Relaxed structures: Nb2RhAu2

One point defect at a time was put into Nb2RhAu2: Rh vacancy; Nb-on-Rh antisite; Nb-on-Au antisite. The perfect cell has 35 atoms. Its lattice was held, and the atoms relaxed.

Nb2RhAu2 (Immm), relaxed in r2SCAN+D3(BJ):
{"group": "Immm", "cell": {"a": 2.845, "b": 4.025, "c": 14.267}, "sites": [["Au", "4i", 0, 0, 0.1977], ["Nb", "4i", 0, 0, 0.4056], ["Rh", "2a", 0, 0, 0]]}

A neutral Rh vacancy in Nb2RhAu2 (Immm), 35-atom cell, relaxed in r2SCAN:
{"group": "C2/m", "cell": {"a": 9.489, "b": 14.355, "c": 8.576, "beta": 95.72}, "sites": [["Au", "4g", 0, 0.1924, 0], ["Au", "8j", 0.0726, 0.3026, 0.2838], ["Au", "8j", 0.1416, 0.1968, 0.5723], ["Au", "8j", 0.2131, 0.3028, 0.8575], ["Nb", "4g", 0, 0.407, 0], ["Nb", "8j", 0.0762, 0.0948, 0.2851], ["Nb", "8j", 0.1423, 0.405, 0.5693], ["Nb", "8j", 0.2155, 0.0945, 0.8603], ["Rh", "4i", 0.0743, 0.5, 0.2865], ["Rh", "4i", 0.1407, 0, 0.5725], ["Rh", "4i", 0.2145, 0.5, 0.8548]]}

A neutral Rh vacancy in Nb2RhAu2 (Immm), 35-atom cell, relaxed in PBEsol:
{"group": "C2/m", "cell": {"a": 9.413, "b": 14.244, "c": 8.515, "beta": 95.77}, "sites": [["Au", "4g", 0, 0.1939, 0], ["Au", "8j", 0.0728, 0.3025, 0.2843], ["Au", "8j", 0.1416, 0.1969, 0.5718], ["Au", "8j", 0.2133, 0.3028, 0.8573], ["Nb", "4g", 0, 0.4062, 0], ["Nb", "8j", 0.0748, 0.0951, 0.2842], ["Nb", "8j", 0.1425, 0.4046, 0.5698], ["Nb", "8j", 0.2145, 0.0949, 0.8602], ["Rh", "4i", 0.074, 0.5, 0.2864], ["Rh", "4i", 0.1414, 0, 0.571], ["Rh", "4i", 0.2141, 0.5, 0.8556]]}

A neutral Nb-on-Rh antisite in Nb2RhAu2 (Immm), 35-atom cell, relaxed in r2SCAN:
{"group": "C2/m", "cell": {"a": 9.489, "b": 14.355, "c": 8.576, "beta": 95.72}, "sites": [["Au", "4g", 0, 0.2009, 0], ["Au", "8j", 0.0697, 0.3033, 0.2867], ["Au", "8j", 0.1439, 0.1993, 0.5712], ["Au", "8j", 0.216, 0.3038, 0.8588], ["Nb", "2a", 0, 0, 0], ["Nb", "4g", 0, 0.4081, 0], ["Nb", "8j", 0.0683, 0.0977, 0.2901], ["Nb", "8j", 0.1432, 0.406, 0.5752], ["Nb", "8j", 0.2169, 0.0975, 0.8514], ["Rh", "4i", 0.0757, 0.5, 0.2871], ["Rh", "4i", 0.1441, 0, 0.5634], ["Rh", "4i", 0.2099, 0.5, 0.854]]}

A neutral Nb-on-Rh antisite in Nb2RhAu2 (Immm), 35-atom cell, relaxed in PBEsol:
{"group": "C2/m", "cell": {"a": 9.413, "b": 14.244, "c": 8.515, "beta": 95.77}, "sites": [["Au", "4g", 0, 0.2011, 0], ["Au", "8j", 0.0702, 0.3032, 0.2867], ["Au", "8j", 0.1437, 0.199, 0.5713], ["Au", "8j", 0.2154, 0.3035, 0.8583], ["Nb", "2a", 0, 0, 0], ["Nb", "4g", 0, 0.4072, 0], ["Nb", "8j", 0.0694, 0.0978, 0.2897], ["Nb", "8j", 0.1433, 0.4052, 0.5745], ["Nb", "8j", 0.2168, 0.0977, 0.8529], ["Rh", "4i", 0.0753, 0.5, 0.2874], ["Rh", "4i", 0.1438, 0, 0.5655], ["Rh", "4i", 0.2091, 0.5, 0.8534]]}

A neutral Nb-on-Au antisite in Nb2RhAu2 (Immm), 35-atom cell, relaxed in r2SCAN:
35
Lattice="0.5192 -8.0843 -2.8141 6.2796 -2.0211 5.5235 -7.8373 -2.0211 2.9189" pbc="T T T"
Au -2.802 -8.136 -0.494
Rh 0.026 -8.073 -0.009
Rh -0.003 -4.054 -0.004
Au 2.784 -8.081 0.452
Au -4.477 -6.066 0.604
Nb -1.611 -1.993 1.147
Nb -1.581 -6.1 1.154
Nb 1.098 -6.07 1.695
Nb -6.213 -4.156 1.702
Nb 1.062 -2.135 1.708
Nb -6.235 -7.97 1.821
Au 4.034 -6.059 2.182
Au -3.311 -8.127 2.274
Au -3.32 -4 2.323
Rh -0.517 -8.08 2.82
Rh -0.515 -4.047 2.809
Au 2.315 -8.073 3.292
Au 2.3 -4.054 3.379
Nb -5.346 -2.021 3.379
Au -5.005 -6.06 3.466
Nb 5.207 -8.1 3.85
Nb 5.2 -4.027 3.89
Nb -2.134 -10.133 3.982
Nb -2.104 -6.026 3.986
Nb -2.053 -2.021 3.986
Nb 0.563 -9.991 4.412
Nb 0.592 -6.056 4.436
Nb 0.569 -2.021 4.47
Au 3.509 -6.067 5.029
Au 3.471 -2.021 5.005
Au -3.832 -3.99 5.09
Rh 6.254 -2.021 5.519
Rh -1.043 -8.073 5.631
Rh -1.017 -4.053 5.646
Au 1.723 -4.045 6.199

A neutral Nb-on-Au antisite in Nb2RhAu2 (Immm), 35-atom cell, relaxed in PBEsol:
35
Lattice="0.515 -8.0279 -2.7911 6.2312 -2.007 5.4788 -7.7761 -2.007 2.8945" pbc="T T T"
Au -2.778 -8.068 -0.494
Rh 0.021 -8.018 -0.01
Rh -0.004 -4.031 -0.003
Au 2.76 -8.029 0.46
Au -4.452 -6.024 0.602
Nb -1.582 -6.054 1.143
Nb -1.608 -1.983 1.136
Nb 1.097 -6.027 1.675
Nb -6.159 -4.103 1.7
Nb 1.063 -2.097 1.682
Nb -6.177 -7.939 1.796
Au 3.996 -6.017 2.166
Au -3.285 -8.061 2.26
Au -3.292 -3.981 2.298
Rh -0.513 -8.024 2.798
Rh -0.511 -4.017 2.785
Au 2.289 -8.021 3.273
Au 2.276 -4.021 3.341
Au -4.974 -6.018 3.431
Nb -5.203 -2.007 3.369
Nb 5.16 -8.039 3.817
Nb -2.127 -10.059 3.947
Nb -2.1 -5.988 3.95
Nb 5.152 -4.003 3.858
Nb -2.058 -2.007 3.949
Nb 0.563 -9.945 4.391
Nb 0.592 -6.015 4.408
Nb 0.558 -2.007 4.432
Au 3.476 -6.025 4.985
Au 3.445 -2.007 4.965
Au -3.801 -3.974 5.053
Rh 6.204 -2.007 5.474
Rh -1.034 -8.01 5.584
Rh -1.014 -4.024 5.599
Au 1.712 -4.013 6.137

A neutral Nb-on-Au antisite in Nb2RhAu2 (Immm), 35-atom cell, relaxed in r2SCAN+D3(BJ):
35
Lattice="0.5163 -8.0499 -2.7982 6.2408 -2.0125 5.4917 -7.7896 -2.0125 2.903" pbc="T T T"
Au -2.786 -8.098 -0.492
Rh 0.025 -8.038 -0.009
Rh -0.003 -4.037 -0.004
Au 2.767 -8.048 0.455
Au -4.451 -6.041 0.603
Nb -1.578 -6.073 1.148
Nb -1.604 -1.985 1.14
Nb 1.094 -6.045 1.686
Nb -6.173 -4.13 1.696
Nb 1.058 -2.119 1.695
Nb -6.194 -7.945 1.809
Au 4.006 -6.033 2.17
Au -3.293 -8.09 2.263
Au -3.302 -3.985 2.308
Rh -0.515 -8.045 2.805
Rh -0.513 -4.03 2.793
Au 2.301 -8.04 3.278
Au -4.976 -6.034 3.444
Au 2.286 -4.035 3.356
Nb -5.282 -2.012 3.366
Nb 5.173 -8.063 3.828
Nb 5.166 -4.011 3.866
Nb -2.124 -10.09 3.959
Nb -2.097 -6.002 3.961
Nb -2.048 -2.012 3.962
Nb 0.561 -9.956 4.39
Nb 0.591 -6.03 4.412
Nb 0.563 -2.012 4.444
Au 3.484 -6.042 4.999
Au 3.448 -2.012 4.976
Au -3.811 -3.977 5.062
Rh 6.216 -2.012 5.487
Rh -1.037 -8.037 5.599
Rh -1.013 -4.037 5.614
Au 1.715 -4.027 6.159
